Relaxed structures: Hf3Ta4C7

In Hf3Ta4C7, one C atom in 21 (site 6 of 7) was replaced by B or N. All runs used one cell of 42 atoms, in which the atoms and the lattice relaxed.

Hf3Ta4C7 (Cm), relaxed in r2SCAN:
{"group": "Cm", "cell": {"a": 5.552, "b": 3.204, "c": 18.422, "beta": 95.75}, "sites": [["C", "2a", 0.0719, 0, 0.2156], ["C", "2a", 0.1429, 0.5, 0.9283], ["C", "2a", 0.2138, 0, 0.6414], ["C", "2a", 0.2848, 0.5, 0.3546], ["C", "2a", 0.359, 0, 0.0772], ["C", "2a", 0.4299, 0.5, 0.79], ["C", "2a", 0.4976, 0, 0.4929], ["Hf", "2a", 0.0007, 0, 0.0026], ["Hf", "2a", 0.0718, 0.5, 0.715], ["Hf", "2a", 0.3561, 0.5, 0.5683], ["Ta", "2a", 0.1412, 0, 0.424], ["Ta", "2a", 0.2155, 0.5, 0.1464], ["Ta", "2a", 0.2863, 0, 0.8589], ["Ta", "2a", 0.4284, 0, 0.2849]]}

Hf3Ta4C7 (Cm), relaxed in PBEsol:
{"group": "Cm", "cell": {"a": 5.519, "b": 3.186, "c": 18.318, "beta": 95.75}, "sites": [["C", "2a", 0.0719, 0, 0.2156], ["C", "2a", 0.1428, 0.5, 0.9282], ["C", "2a", 0.2138, 0, 0.6415], ["C", "2a", 0.2848, 0.5, 0.3547], ["C", "2a", 0.3591, 0, 0.077], ["C", "2a", 0.43, 0.5, 0.7899], ["C", "2a", 0.4976, 0, 0.4931], ["Hf", "2a", 0.0008, 0, 0.0025], ["Hf", "2a", 0.0718, 0.5, 0.7151], ["Hf", "2a", 0.3561, 0.5, 0.5683], ["Ta", "2a", 0.1412, 0, 0.4241], ["Ta", "2a", 0.2155, 0.5, 0.1462], ["Ta", "2a", 0.2863, 0, 0.8589], ["Ta", "2a", 0.4284, 0, 0.285]]}

B substituting for C (site 6 of 7) in Hf3Ta4C7 (Cm), 1 in 21, relaxed in r2SCAN:
42
Lattice="-0.0005 5.5606 0.0003 4.8148 2.7799 0.0005 -1.6065 -0.9275 -18.348" pbc="T T T"
C 1.604 0.926 -17.048
C -0.002 3.706 -17.048
C 3.208 3.705 -17.048
Ta 0.009 0.005 -15.768
Ta 1.594 2.785 -15.768
Ta 3.209 5.548 -15.767
C -0.001 1.853 -14.499
B 3.209 1.853 -14.5
C 1.604 4.633 -14.499
Hf 1.584 0.914 -13.104
Hf 0.019 3.695 -13.104
Hf 3.209 3.73 -13.104
C -0.001 0 -11.75
C 1.603 2.78 -11.75
C 3.209 5.559 -11.749
Hf -0.001 1.853 -10.418
Hf 3.209 1.853 -10.425
Hf 1.604 4.633 -10.418
C 1.606 0.927 -9.032
C -0.003 3.707 -9.032
C 3.208 3.704 -9.031
Ta -0.002 -0.001 -7.77
Ta 1.603 2.778 -7.772
Ta 3.207 5.559 -7.771
C -0.001 1.853 -6.505
C 3.209 1.853 -6.504
C 1.604 4.633 -6.504
Ta 1.605 0.927 -5.228
Ta 0 3.706 -5.228
Ta 3.209 3.708 -5.228
C 0 0 -3.958
C 1.604 2.78 -3.957
C 3.209 5.56 -3.956
Ta 0 1.855 -2.693
Ta 3.209 1.853 -2.694
Ta 1.606 4.633 -2.693
C 1.603 0.926 -1.425
C 0 3.708 -1.425
C 3.211 3.706 -1.425
Hf 0 0 -0.06
Hf 1.605 2.78 -0.056
Hf 3.21 5.56 -0.056

B substituting for C (site 6 of 7) in Hf3Ta4C7 (Cm), 1 in 21, relaxed in PBEsol:
42
Lattice="-0.0003 5.5268 0.0005 4.7859 2.7631 0.0011 -1.5984 -0.9229 -18.2481" pbc="T T T"
C 1.593 0.92 -16.953
C -0.004 3.683 -16.953
C 3.187 3.682 -16.952
Ta 0.014 0.008 -15.685
Ta 1.577 2.772 -15.685
Ta 3.189 5.506 -15.685
C -0.002 1.841 -14.417
B 3.189 1.841 -14.417
C 1.593 4.604 -14.416
Hf 1.57 0.906 -13.031
Hf 0.021 3.67 -13.031
Hf 3.188 3.71 -13.03
C -0.002 -0.001 -11.689
C 1.594 2.762 -11.689
C 3.188 5.526 -11.688
Hf -0.002 1.841 -10.358
Hf 3.189 1.841 -10.366
Hf 1.593 4.604 -10.358
C 1.596 0.921 -8.987
C -0.004 3.684 -8.987
C 3.188 3.681 -8.986
Ta -0.003 -0.002 -7.731
Ta 1.593 2.761 -7.731
Ta 3.187 5.525 -7.731
C -0.001 1.842 -6.47
C 3.189 1.841 -6.469
C 1.594 4.605 -6.47
Ta 1.595 0.921 -5.2
Ta 0 3.683 -5.201
Ta 3.189 3.685 -5.2
C -0.001 0 -3.936
C 1.594 2.763 -3.935
C 3.19 5.526 -3.934
Ta 0 1.843 -2.675
Ta 3.19 1.842 -2.676
Ta 1.595 4.605 -2.675
C 1.593 0.92 -1.414
C 0 3.686 -1.415
C 3.192 3.684 -1.414
Hf 0 0 -0.057
Hf 1.595 2.764 -0.057
Hf 3.191 5.527 -0.057

N substituting for C (site 6 of 7) in Hf3Ta4C7 (Cm), 1 in 21, relaxed in r2SCAN:
42
Lattice="0.001 5.5459 -0.0005 4.8044 2.7738 -0.001 -1.5985 -0.9229 -18.3174" pbc="T T T"
C 1.598 0.923 -16.992
C 0.01 3.696 -16.991
C 3.207 3.706 -16.991
Ta 0.045 0.026 -15.743
Ta 1.562 2.798 -15.743
Ta 3.205 5.5 -15.743
C 0.002 1.85 -14.465
N 3.204 1.85 -14.457
C 1.604 4.623 -14.465
Hf 1.598 0.923 -13.092
Hf 0.007 3.696 -13.093
Hf 3.205 3.704 -13.093
C 0.003 0.002 -11.767
C 1.602 2.775 -11.767
C 3.205 5.546 -11.768
Hf 0.002 1.85 -10.407
Hf 3.204 1.85 -10.415
Hf 1.604 4.622 -10.407
C 1.602 0.925 -9.034
C 0.003 3.698 -9.035
C 3.205 3.7 -9.035
Ta 0.001 0 -7.781
Ta 1.604 2.773 -7.777
Ta 3.205 5.548 -7.777
C 0.001 1.85 -6.496
C 3.203 1.849 -6.497
C 1.604 4.622 -6.497
Ta 1.598 0.923 -5.217
Ta 0 3.703 -5.219
Ta 3.208 3.695 -5.219
C 1.602 2.774 -3.95
C 3.204 5.547 -3.951
C 0.001 0.001 -3.946
Ta 0.001 1.844 -2.679
Ta 3.209 1.853 -2.679
Ta 1.598 4.625 -2.68
C 1.603 0.925 -1.41
C 0.001 3.696 -1.41
C 3.203 3.699 -1.411
Hf 1.602 2.773 -0.051
Hf 3.204 5.547 -0.052
Hf 0 0 -0.013

N substituting for C (site 6 of 7) in Hf3Ta4C7 (Cm), 1 in 21, relaxed in PBEsol:
42
Lattice="0.0012 5.513 -0.0007 4.7762 2.7576 -0.0014 -1.5882 -0.9169 -18.2146" pbc="T T T"
C 1.591 0.919 -16.897
C 0.009 3.675 -16.896
C 3.189 3.683 -16.896
Ta 0.034 0.02 -15.652
Ta 1.566 2.775 -15.652
Ta 3.188 5.481 -15.653
C 0.003 1.839 -14.384
N 3.186 1.84 -14.379
C 1.596 4.596 -14.384
Hf 1.592 0.919 -13.02
Hf 0.005 3.676 -13.021
Hf 3.187 3.68 -13.022
C 0.004 0.002 -11.701
C 1.593 2.759 -11.701
C 3.187 5.513 -11.702
Hf 0.002 1.839 -10.351
Hf 3.186 1.84 -10.356
Hf 1.595 4.595 -10.351
C 1.593 0.92 -8.987
C 0.004 3.676 -8.987
C 3.187 3.678 -8.988
Ta 0.002 0.001 -7.737
Ta 1.595 2.758 -7.735
Ta 3.187 5.516 -7.736
C 0.002 1.839 -6.461
C 3.185 1.839 -6.463
C 1.595 4.595 -6.462
Ta 1.59 0.918 -5.19
Ta 0.001 3.679 -5.191
Ta 3.188 3.675 -5.191
C 0.001 0.001 -3.924
C 1.593 2.757 -3.927
C 3.186 5.514 -3.928
Ta 0.001 1.834 -2.66
Ta 3.189 1.841 -2.661
Ta 1.591 4.597 -2.661
C 1.593 0.92 -1.4
C 0.001 3.674 -1.4
C 3.184 3.677 -1.401
Hf 0 0 -0.02
Hf 1.593 2.757 -0.046
Hf 3.185 5.514 -0.047
